Relaxed structures: Zr3Pt4Si4

In Zr3Pt4Si4, a fraction x of the Zr atoms was replaced by Ti. Every composition used one cell of 11 atoms with 3 of these sites, and the atoms and the lattice relaxed.

Zr3Pt4Si4 (Immm), relaxed in PBEsol (our DFT code):
{"group": "Immm", "cell": {"a": 4.0, "b": 6.764, "c": 13.006}, "sites": [["Pt", "8l", 0, 0.2949, 0.3272], ["Si", "4h", 0, 0.1859, 0.5], ["Si", "4i", 0, 0, 0.2141], ["Zr", "2a", 0, 0, 0], ["Zr", "4j", 0, 0.5, 0.1198]]}

Zr3Pt4Si4 (Immm), relaxed in SCAN+rVV10 (VASP):
{"group": "Immm", "cell": {"a": 4.002, "b": 6.719, "c": 12.95}, "sites": [["Pt", "8l", 0, 0.2944, 0.3269], ["Si", "4h", 0, 0.1858, 0.5], ["Si", "4i", 0, 0, 0.2125], ["Zr", "2a", 0, 0, 0], ["Zr", "4j", 0, 0.5, 0.121]]}

Zr3Pt4Si4 (Immm), relaxed in HSE06 (our DFT code):
{"group": "Immm", "cell": {"a": 4.017, "b": 6.786, "c": 13.008}, "sites": [["Pt", "8l", 0, 0.2941, 0.3267], ["Si", "4h", 0, 0.1851, 0.5], ["Si", "4i", 0, 0, 0.213], ["Zr", "2a", 0, 0, 0], ["Zr", "4j", 0, 0.5, 0.1208]]}

Zr3Pt4Si4 (Immm), relaxed in HISS (our DFT code):
{"group": "Immm", "cell": {"a": 4.005, "b": 6.77, "c": 12.961}, "sites": [["Pt", "8l", 0, 0.2942, 0.3267], ["Si", "4h", 0, 0.1845, 0.5], ["Si", "4i", 0, 0, 0.213], ["Zr", "2a", 0, 0, 0], ["Zr", "4j", 0, 0.5, 0.1211]]}

Zr2TiPt4Si4 (Immm), relaxed in PBEsol (our DFT code):
{"group": "Immm", "cell": {"a": 4.004, "b": 6.73, "c": 12.902}, "sites": [["Pt", "8l", 0, 0.2941, 0.3265], ["Si", "4h", 0, 0.1884, 0.5], ["Si", "4i", 0, 0, 0.209], ["Ti", "2a", 0, 0, 0], ["Zr", "4j", 0, 0.5, 0.1197]]}

Zr2TiPt4Si4 (Immm), relaxed in SCAN+rVV10 (VASP):
{"group": "Immm", "cell": {"a": 4.002, "b": 6.688, "c": 12.836}, "sites": [["Pt", "8l", 0, 0.2938, 0.3261], ["Si", "4h", 0, 0.1883, 0.5], ["Si", "4i", 0, 0, 0.2072], ["Ti", "2a", 0, 0, 0], ["Zr", "4j", 0, 0.5, 0.1211]]}

Zr2TiPt4Si4 (Immm), relaxed in HSE06 (our DFT code):
{"group": "Immm", "cell": {"a": 4.017, "b": 6.763, "c": 12.876}, "sites": [["Pt", "8l", 0, 0.2936, 0.3258], ["Si", "4h", 0, 0.1868, 0.5], ["Si", "4i", 0, 0, 0.2075], ["Ti", "2a", 0, 0, 0], ["Zr", "4j", 0, 0.5, 0.1207]]}

Zr2TiPt4Si4 (Immm), relaxed in HISS (our DFT code):
{"group": "Immm", "cell": {"a": 4.004, "b": 6.757, "c": 12.822}, "sites": [["Pt", "8l", 0, 0.2938, 0.3257], ["Si", "4h", 0, 0.1858, 0.5], ["Si", "4i", 0, 0, 0.2078], ["Ti", "2a", 0, 0, 0], ["Zr", "4j", 0, 0.5, 0.1207]]}

ZrTi2Pt4Si4 (Imm2), relaxed in PBEsol (our DFT code):
{"group": "Imm2", "cell": {"a": 3.941, "b": 6.735, "c": 12.753}, "sites": [["Pt", "4d", 0, 0.2923, 0.673], ["Pt", "4d", 0, 0.2954, 0.3273], ["Si", "2a", 0, 0, 0.2094], ["Si", "2a", 0, 0, 0.7863], ["Si", "4d", 0, 0.1839, 0.5019], ["Ti", "2a", 0, 0, 0.9993], ["Ti", "2b", 0, 0.5, 0.1178], ["Zr", "2b", 0, 0.5, 0.8827]]}

ZrTi2Pt4Si4 (Imm2), relaxed in HSE06 (our DFT code):
{"group": "Imm2", "cell": {"a": 3.958, "b": 6.761, "c": 12.709}, "sites": [["Pt", "4d", 0, 0.2912, 0.6736], ["Pt", "4d", 0, 0.2948, 0.3265], ["Si", "2a", 0, 0, 0.2067], ["Si", "2a", 0, 0, 0.7887], ["Si", "4d", 0, 0.1826, 0.502], ["Ti", "2a", 0, 0, 0.9996], ["Ti", "2b", 0, 0.5, 0.1192], ["Zr", "2b", 0, 0.5, 0.8816]]}

ZrTi2Pt4Si4 (Imm2), relaxed in HISS (our DFT code):
{"group": "Imm2", "cell": {"a": 3.944, "b": 6.754, "c": 12.65}, "sites": [["Pt", "4d", 0, 0.2915, 0.6736], ["Pt", "4d", 0, 0.2951, 0.3264], ["Si", "2a", 0, 0, 0.207], ["Si", "2a", 0, 0, 0.7883], ["Si", "4d", 0, 0.1816, 0.502], ["Ti", "2a", 0, 0, 0.9998], ["Ti", "2b", 0, 0.5, 0.119], ["Zr", "2b", 0, 0.5, 0.8818]]}

Ti3Pt4Si4 (Immm), relaxed in PBEsol (our DFT code):
{"group": "Immm", "cell": {"a": 3.87, "b": 6.736, "c": 12.621}, "sites": [["Pt", "8l", 0, 0.2936, 0.3281], ["Si", "4h", 0, 0.1802, 0.5], ["Si", "4i", 0, 0, 0.215], ["Ti", "2a", 0, 0, 0], ["Ti", "4j", 0, 0.5, 0.1141]]}

Ti3Pt4Si4 (Immm), relaxed in SCAN+rVV10 (VASP):
{"group": "Immm", "cell": {"a": 3.87, "b": 6.685, "c": 12.526}, "sites": [["Pt", "8l", 0, 0.2927, 0.3275], ["Si", "4h", 0, 0.1797, 0.5], ["Si", "4i", 0, 0, 0.212], ["Ti", "2a", 0, 0, 0], ["Ti", "4j", 0, 0.5, 0.1168]]}

Ti3Pt4Si4 (Immm), relaxed in HSE06 (our DFT code):
{"group": "Immm", "cell": {"a": 3.894, "b": 6.758, "c": 12.548}, "sites": [["Pt", "8l", 0, 0.2922, 0.3272], ["Si", "4h", 0, 0.1788, 0.5], ["Si", "4i", 0, 0, 0.2108], ["Ti", "2a", 0, 0, 0], ["Ti", "4j", 0, 0.5, 0.1157]]}

Ti3Pt4Si4 (Immm), relaxed in HISS (our DFT code):
{"group": "Immm", "cell": {"a": 3.876, "b": 6.752, "c": 12.483}, "sites": [["Pt", "8l", 0, 0.2926, 0.3273], ["Si", "4h", 0, 0.1779, 0.5], ["Si", "4i", 0, 0, 0.2114], ["Ti", "2a", 0, 0, 0], ["Ti", "4j", 0, 0.5, 0.1154]]}
